Crystal record: Ga3B2P5 (R3m)

Ga3B2P5 was built from Ga3Al2P5 (R3m; itself made from GaP by substitution) by replacing Al by B.

How was it computed?
We optimised the atoms and lattice with plane-wave PBE in VASP, keeping the symmetry. We then ran the hybrid HSE03 (VASP) on the result. For comparison we relaxed it with the machine-learned potential PET-OMAD-S.

Computing times, on virtual CPUs of a shared server
Method | k-points | One run
PBE (VASP) | 9×9×2 | 4.6 min on 1 CPU
r2SCAN+rVV10 (VASP) | 9×9×2 | 6.9 min on 4 CPUs
HSE03 (VASP) | 5×5×1 | 5.1 min on 6 CPUs
PET-OMAD-S | n/a | under 1 s on 1 CPU
One run is the wall time to compute the 10-atom cell from scratch, at fixed geometry with those k-points, plus any analysis of its bands, orbitals and charges, which differs between methods.

The formation energy's elemental references include orthorhombic P. In PBE, the conduction edge lies off the points of symmetry and was only roughly located, which at times puts the electron mass 10% or more off.

What does the calculation predict?
Property | Method and value
Band gap (eV) | PBE gives 0.73, HSE03 gives 1.25
Formation energy (eV/atom) | PBE gives −0.169, PET-OMAD-S gives −0.186
Volume per atom (Å³) | PBE gives 17.06, PET-OMAD-S gives 16.46
Bulk modulus (GPa) | PET-OMAD-S gives 102
Harmonic-mean electron mass (m_e) | PBE gives 0.348

In PBE the gap is indirect; the valence edge is mainly P p.

What is known of its stability?
At 0 K, PET-OMAD-S finds no imaginary vibration in a supercell of 40 atoms.

Where are the atoms?
{"space_group": "R3m (No. 160, hexagonal axes)", "abc_angstrom": [3.622, 3.622, 45.065], "angles": [90, 90, 120], "sites": [["B", "3a", 0, 0, 0.3996], ["B", "3a", 0, 0, 0.6026], ["P", "3a", 0, 0, 0.0527], ["P", "3a", 0, 0, 0.4432], ["P", "3a", 0, 0, 0.8492], ["P", "3a", 0, 0, 0.2558], ["P", "3a", 0, 0, 0.6462], ["Ga", "3a", 0, 0, 0.0003], ["Ga", "3a", 0, 0, 0.7972], ["Ga", "3a", 0, 0, 0.2032]]}